Monoclinic Ca2HfPtO6 from first principles

Ca2HfPtO6 was built from Ca2TiPtO6 (C2/m; itself made from CaPtO3 by substitution) by replacing Ti by Hf.

We optimised the atoms and lattice with plane-wave PBEsol in VASP, keeping the symmetry. For comparison we relaxed it with the machine-learned potential PET-OMat-S.

Computing times, on virtual CPUs of a shared server
Method | k-points | One run
PBEsol (VASP) | 11×11×4 | 2.6 min on 8 CPUs
PET-OMat-S | n/a | under 1 s on 1 CPU
One run is the wall time to compute the 10-atom cell from scratch, at fixed geometry with those k-points, plus any analysis of its bands, orbitals and charges, which differs between methods.

Spin-orbit coupling is left out of the properties listed below, though the crystal holds Pt. In PBEsol, the valence edge lies off the points of symmetry and was only roughly located, which at times puts the hole mass 10% or more off.

Property | Method and value
Band gap (eV) | PBEsol gives 1.36
Formation energy (eV/atom) | PBEsol gives −2.566
Volume per atom (Å³) | PBEsol gives 11.79, PET-OMat-S gives 12.27
Bulk modulus (GPa) | PET-OMat-S gives 140
Harmonic-mean hole mass (m_e) | PBEsol gives 2.71

In PBEsol the gap is indirect; the valence edge is mainly Pt d and O p; the conduction edge is mainly Pt d and O p. mBJ in the program VASP has no result, as it failed a test of convergence.

At 0 K, PET-OMat-S finds no imaginary vibration in a supercell of 80 atoms.

The crystal is monoclinic, C2/m (No. 12), with a = 10.026 Å, b = 3.132 Å, c = 7.508 Å, β = 90.1°. Its sites are O 4i (0.3697, 0, 0.061), 4i (0.3730, 0, 0.454), 4i (0.0776, 0, 0.253); Ca 4i (0.2558, 0, 0.743); Hf 2a (0, 0, 0); Pt 2c (0, 0, 1/2). Ca has 8 O at 2.29 to 2.64 Å; Hf has 6 O at 2.05 to 2.09 Å; Pt has 6 O at 2.01 to 2.05 Å.